La2PtAl (R3m)

The starting structure is a calculated one from the Alexandria database (agm003168963).

We optimised the atoms and lattice with plane-wave r2SCAN in our DFT code, keeping the symmetry. We then ran the hybrid HSE06 (our DFT code) on the result. For comparison we relaxed it with PBEsol (our DFT code) and the machine-learned potential MACE-MPA-0.

Computing times, on virtual CPUs of a shared AMD EPYC server
Method | k-points | One run
r2SCAN (our DFT code) | 10×10×10 | 63 s on 1 CPU
r2SCAN (VASP) | 10×10×10 | not given
PBEsol (our DFT code) | 10×10×10 | 41 s on 1 CPU
r2SCAN+rVV10 (our DFT code) | 10×10×10 | 45 s on 1 CPU
HSE06 (our DFT code) | 10×10×10 | 68 s on 8 CPUs
HSE12 (our DFT code) | 10×10×10 | 61 s on 8 CPUs
MACE-MPA-0 | n/a | under 1 s on 1 CPU
One run is the wall time to compute the 4-atom cell from scratch, at fixed geometry with those k-points, plus any analysis of its bands, orbitals and charges, which differs between methods.

HSE06 tends to make a metal's bands too wide and its moments too large, so a GGA is often nearer to measurement. The density of states is a broadened average over interpolated bands, and can be 20% or more from the value at the Fermi level itself.

The crystal is trigonal (R3m). Its primitive cell in JSON:
{"lattice_angstrom": [[-4.5741, 0.0, 0.0], [-2.287, -3.9613, 0.0], [2.287, 1.3204, 5.6432]], "species": ["Al", "La", "La", "Pt"], "fractional": [[0.2279, 0.2279, 0.6837], [0.0017, 0.0017, 0.0052], [0.7972, 0.7972, 0.3916], [0.5747, 0.5747, 0.7241]]}

At 0 K, PBEsol finds no imaginary vibration at the zone centre, though MACE-MPA-0 finds it unstable, with imaginary vibration in a supercell of 32 atoms (down to 25i cm⁻¹).

Formation energy (eV/atom): r2SCAN gives −0.796, PBEsol gives −0.712, MACE-MPA-0 gives −0.733
Volume per atom (Å³): r2SCAN gives 25.56, PBEsol gives 23.76, MACE-MPA-0 gives 25.34
Bulk modulus (GPa): PBEsol gives 49, MACE-MPA-0 gives 51
Density of states at E_F (states/eV per atom): r2SCAN gives 0.84, HSE06 gives 0.75, PBEsol gives 0.82
Shear modulus (GPa): PBEsol gives 34, MACE-MPA-0 gives 22
Debye temperature from elasticity (K): PBEsol gives 225, MACE-MPA-0 gives 187
Highest phonon at Γ (cm⁻¹): PBEsol gives 293, MACE-MPA-0 gives 234

It has no band gap in r2SCAN. It has none in HSE06 or HSE12 either.